Relaxed structures: ZnS

In ZnS, one S atom in 24 (site 1 of 3) was replaced by Si or Ge. All runs used one cell of 48 atoms, in which the atoms and the lattice relaxed.

ZnS (P63mc), relaxed in HSE12s:
{"group": "P6_3mc", "cell": {"a": 3.836, "c": 18.81}, "sites": [["S", "2a", 0, 0, 0.3748], ["S", "2b", "1/3", "2/3", 0.0417], ["S", "2b", "1/3", "2/3", 0.7083], ["Zn", "2a", 0, 0, 0.4999], ["Zn", "2b", "1/3", "2/3", 0.1667], ["Zn", "2b", "1/3", "2/3", 0.8332]]}

Si substituting for S (site 1 of 3) in ZnS (P63mc), 1 in 24, spin-polarized, relaxed in r2SCAN:
{"group": "P3m1", "cell": {"a": 7.603, "c": 18.875}, "sites": [["S", "1a", 0, 0, 0.3751], ["S", "1b", "1/3", "2/3", 0.212], ["S", "1b", "1/3", "2/3", 0.5384], ["S", "1c", "2/3", "1/3", 0.0416], ["S", "1c", "2/3", "1/3", 0.7091], ["S", "3d", 0.0017, 0.5009, 0.8754], ["S", "3d", 0.1681, 0.3362, 0.0459], ["S", "3d", 0.1683, 0.3366, 0.7049], ["S", "3d", 0.3336, 0.1668, 0.5415], ["S", "3d", 0.3342, 0.1671, 0.2093], ["S", "3d", 0.5006, 0.0012, 0.3752], ["Si", "1a", 0, 0, 0.8807], ["Zn", "1a", 0, 0, 0.0033], ["Zn", "1a", 0, 0, 0.4991], ["Zn", "1b", "1/3", "2/3", 0.3349], ["Zn", "1b", "1/3", "2/3", 0.6609], ["Zn", "1c", "2/3", "1/3", 0.1662], ["Zn", "1c", "2/3", "1/3", 0.8335], ["Zn", "3d", 0.0033, 0.5016, 0.0019], ["Zn", "3d", 0.1678, 0.3357, 0.1689], ["Zn", "3d", 0.169, 0.338, 0.8278], ["Zn", "3d", 0.3335, 0.1667, 0.3327], ["Zn", "3d", 0.3349, 0.1674, 0.6652], ["Zn", "3d", 0.5009, 0.0019, 0.4986]]}

Si substituting for S (site 1 of 3) in ZnS (P63mc), 1 in 24, spin-polarized, relaxed in PBEsol:
{"group": "P3m1", "cell": {"a": 7.555, "c": 18.759}, "sites": [["S", "1a", 0, 0, 0.3751], ["S", "1b", "1/3", "2/3", 0.212], ["S", "1b", "1/3", "2/3", 0.5382], ["S", "1c", "2/3", "1/3", 0.0417], ["S", "1c", "2/3", "1/3", 0.7092], ["S", "3d", 0.0015, 0.5008, 0.8756], ["S", "3d", 0.1681, 0.3361, 0.0458], ["S", "3d", 0.1684, 0.3368, 0.705], ["S", "3d", 0.3336, 0.1668, 0.5416], ["S", "3d", 0.3341, 0.1671, 0.2092], ["S", "3d", 0.5007, 0.0014, 0.3751], ["Si", "1a", 0, 0, 0.8806], ["Zn", "1a", 0, 0, 0.0038], ["Zn", "1a", 0, 0, 0.4991], ["Zn", "1b", "1/3", "2/3", 0.335], ["Zn", "1b", "1/3", "2/3", 0.6607], ["Zn", "1c", "2/3", "1/3", 0.1661], ["Zn", "1c", "2/3", "1/3", 0.8336], ["Zn", "3d", 0.003, 0.5015, 0.0016], ["Zn", "3d", 0.1679, 0.3358, 0.1688], ["Zn", "3d", 0.1689, 0.3378, 0.8279], ["Zn", "3d", 0.3334, 0.1667, 0.3327], ["Zn", "3d", 0.3348, 0.1674, 0.6653], ["Zn", "3d", 0.501, 0.0021, 0.4986]]}

Si substituting for S (site 1 of 3) in ZnS (P63mc), 1 in 24, spin-polarized, relaxed in r2SCAN+D3(BJ):
{"group": "P3m1", "cell": {"a": 7.562, "c": 18.784}, "sites": [["S", "1a", 0, 0, 0.3751], ["S", "1b", "1/3", "2/3", 0.2121], ["S", "1b", "1/3", "2/3", 0.5383], ["S", "1c", "2/3", "1/3", 0.0415], ["S", "1c", "2/3", "1/3", 0.7093], ["S", "3d", 0.0019, 0.5009, 0.8755], ["S", "3d", 0.1681, 0.3361, 0.046], ["S", "3d", 0.1683, 0.3367, 0.7049], ["S", "3d", 0.3336, 0.1668, 0.5416], ["S", "3d", 0.3342, 0.1671, 0.2093], ["S", "3d", 0.5007, 0.0013, 0.3752], ["Si", "1a", 0, 0, 0.8807], ["Zn", "1a", 0, 0, 0.0035], ["Zn", "1a", 0, 0, 0.4991], ["Zn", "1b", "1/3", "2/3", 0.335], ["Zn", "1b", "1/3", "2/3", 0.6608], ["Zn", "1c", "2/3", "1/3", 0.166], ["Zn", "1c", "2/3", "1/3", 0.8336], ["Zn", "3d", 0.0033, 0.5017, 0.0017], ["Zn", "3d", 0.1679, 0.3357, 0.1689], ["Zn", "3d", 0.1689, 0.3377, 0.8278], ["Zn", "3d", 0.3334, 0.1667, 0.3327], ["Zn", "3d", 0.335, 0.1675, 0.6652], ["Zn", "3d", 0.501, 0.002, 0.4985]]}

Si substituting for S (site 1 of 3) in ZnS (P63mc), 1 in 24, spin-polarized, relaxed in HSE12s:
{"group": "P3m1", "cell": {"a": 7.659, "c": 19.016}, "sites": [["S", "1a", 0, 0, 0.375], ["S", "1b", "1/3", "2/3", 0.2123], ["S", "1b", "1/3", "2/3", 0.5381], ["S", "1c", "2/3", "1/3", 0.0417], ["S", "1c", "2/3", "1/3", 0.7088], ["S", "3d", 0.0013, 0.5006, 0.8753], ["S", "3d", 0.1683, 0.3366, 0.7044], ["S", "3d", 0.1687, 0.3373, 0.0463], ["S", "3d", 0.3336, 0.1668, 0.5412], ["S", "3d", 0.3342, 0.1671, 0.2094], ["S", "3d", 0.5006, 0.0013, 0.3751], ["Si", "1a", 0, 0, 0.8823], ["Zn", "1a", 0, 0, 0.0058], ["Zn", "1a", 0, 0, 0.4989], ["Zn", "1b", "1/3", "2/3", 0.3352], ["Zn", "1b", "1/3", "2/3", 0.6606], ["Zn", "1c", "2/3", "1/3", 0.1663], ["Zn", "1c", "2/3", "1/3", 0.8333], ["Zn", "3d", 0.003, 0.5015, 0.0019], ["Zn", "3d", 0.168, 0.336, 0.1692], ["Zn", "3d", 0.1707, 0.3413, 0.827], ["Zn", "3d", 0.3335, 0.1667, 0.3329], ["Zn", "3d", 0.3351, 0.1675, 0.6649], ["Zn", "3d", 0.5009, 0.0019, 0.4984]]}

Ge substituting for S (site 1 of 3) in ZnS (P63mc), 1 in 24, spin-polarized, relaxed in r2SCAN:
{"group": "P3m1", "cell": {"a": 7.607, "c": 18.893}, "sites": [["Ge", "1a", 0, 0, 0.8817], ["S", "1a", 0, 0, 0.375], ["S", "1b", "1/3", "2/3", 0.2125], ["S", "1b", "1/3", "2/3", 0.5378], ["S", "1c", "2/3", "1/3", 0.0416], ["S", "1c", "2/3", "1/3", 0.709], ["S", "3d", 0.0016, 0.5008, 0.8754], ["S", "3d", 0.1685, 0.337, 0.7043], ["S", "3d", 0.1687, 0.3373, 0.0464], ["S", "3d", 0.3337, 0.1668, 0.5414], ["S", "3d", 0.3342, 0.1671, 0.2094], ["S", "3d", 0.5007, 0.0015, 0.3751], ["Zn", "1a", 0, 0, 0.0062], ["Zn", "1a", 0, 0, 0.499], ["Zn", "1b", "1/3", "2/3", 0.3353], ["Zn", "1b", "1/3", "2/3", 0.6601], ["Zn", "1c", "2/3", "1/3", 0.1662], ["Zn", "1c", "2/3", "1/3", 0.8334], ["Zn", "3d", 0.0032, 0.5016, 0.0018], ["Zn", "3d", 0.1681, 0.3362, 0.1693], ["Zn", "3d", 0.1707, 0.3415, 0.827], ["Zn", "3d", 0.3335, 0.1667, 0.3327], ["Zn", "3d", 0.335, 0.1675, 0.665], ["Zn", "3d", 0.5011, 0.0021, 0.4984]]}

Ge substituting for S (site 1 of 3) in ZnS (P63mc), 1 in 24, spin-polarized, relaxed in PBEsol:
{"group": "P3m1", "cell": {"a": 7.558, "c": 18.78}, "sites": [["Ge", "1a", 0, 0, 0.8818], ["S", "1a", 0, 0, 0.375], ["S", "1b", "1/3", "2/3", 0.2127], ["S", "1b", "1/3", "2/3", 0.5375], ["S", "1c", "2/3", "1/3", 0.0417], ["S", "1c", "2/3", "1/3", 0.7091], ["S", "3d", 0.0014, 0.5007, 0.8756], ["S", "3d", 0.1686, 0.3372, 0.7044], ["S", "3d", 0.1687, 0.3374, 0.0464], ["S", "3d", 0.3336, 0.1668, 0.5414], ["S", "3d", 0.3342, 0.1671, 0.2093], ["S", "3d", 0.5008, 0.0016, 0.3751], ["Zn", "1a", 0, 0, 0.0069], ["Zn", "1a", 0, 0, 0.499], ["Zn", "1b", "1/3", "2/3", 0.3355], ["Zn", "1b", "1/3", "2/3", 0.6598], ["Zn", "1c", "2/3", "1/3", 0.1661], ["Zn", "1c", "2/3", "1/3", 0.8334], ["Zn", "3d", 0.0029, 0.5014, 0.0016], ["Zn", "3d", 0.1682, 0.3363, 0.1693], ["Zn", "3d", 0.1708, 0.3416, 0.827], ["Zn", "3d", 0.3334, 0.1667, 0.3326], ["Zn", "3d", 0.335, 0.1675, 0.6651], ["Zn", "3d", 0.5012, 0.0024, 0.4984]]}

Ge substituting for S (site 1 of 3) in ZnS (P63mc), 1 in 24, spin-polarized, relaxed in r2SCAN+D3(BJ):
{"group": "P3m1", "cell": {"a": 7.565, "c": 18.802}, "sites": [["Ge", "1a", 0, 0, 0.8817], ["S", "1a", 0, 0, 0.3751], ["S", "1b", "1/3", "2/3", 0.2127], ["S", "1b", "1/3", "2/3", 0.5377], ["S", "1c", "2/3", "1/3", 0.0415], ["S", "1c", "2/3", "1/3", 0.7092], ["S", "3d", 0.0017, 0.5009, 0.8755], ["S", "3d", 0.1685, 0.3371, 0.7043], ["S", "3d", 0.1687, 0.3374, 0.0465], ["S", "3d", 0.3336, 0.1668, 0.5414], ["S", "3d", 0.3343, 0.1671, 0.2094], ["S", "3d", 0.5008, 0.0016, 0.3752], ["Zn", "1a", 0, 0, 0.0064], ["Zn", "1a", 0, 0, 0.499], ["Zn", "1b", "1/3", "2/3", 0.3354], ["Zn", "1b", "1/3", "2/3", 0.66], ["Zn", "1c", "2/3", "1/3", 0.166], ["Zn", "1c", "2/3", "1/3", 0.8335], ["Zn", "3d", 0.0032, 0.5016, 0.0017], ["Zn", "3d", 0.1681, 0.3362, 0.1693], ["Zn", "3d", 0.1706, 0.3412, 0.8269], ["Zn", "3d", 0.3334, 0.1667, 0.3327], ["Zn", "3d", 0.3351, 0.1676, 0.665], ["Zn", "3d", 0.5011, 0.0023, 0.4984]]}

Ge substituting for S (site 1 of 3) in ZnS (P63mc), 1 in 24, spin-polarized, relaxed in HSE12s:
{"group": "P3m1", "cell": {"a": 7.662, "c": 19.034}, "sites": [["Ge", "1a", 0, 0, 0.8833], ["S", "1a", 0, 0, 0.375], ["S", "1b", "1/3", "2/3", 0.2129], ["S", "1b", "1/3", "2/3", 0.5376], ["S", "1c", "2/3", "1/3", 0.0416], ["S", "1c", "2/3", "1/3", 0.7087], ["S", "3d", 0.0013, 0.5007, 0.8753], ["S", "3d", 0.1685, 0.337, 0.7038], ["S", "3d", 0.1692, 0.3384, 0.0468], ["S", "3d", 0.3337, 0.1668, 0.5411], ["S", "3d", 0.3342, 0.1671, 0.2095], ["S", "3d", 0.5007, 0.0015, 0.3751], ["Zn", "1a", 0, 0, 0.0085], ["Zn", "1a", 0, 0, 0.4989], ["Zn", "1b", "1/3", "2/3", 0.3356], ["Zn", "1b", "1/3", "2/3", 0.6598], ["Zn", "1c", "2/3", "1/3", 0.1663], ["Zn", "1c", "2/3", "1/3", 0.8332], ["Zn", "3d", 0.0029, 0.5015, 0.0019], ["Zn", "3d", 0.1682, 0.3365, 0.1696], ["Zn", "3d", 0.1721, 0.3441, 0.8262], ["Zn", "3d", 0.3335, 0.1667, 0.3329], ["Zn", "3d", 0.3352, 0.1676, 0.6647], ["Zn", "3d", 0.5011, 0.0021, 0.4983]]}
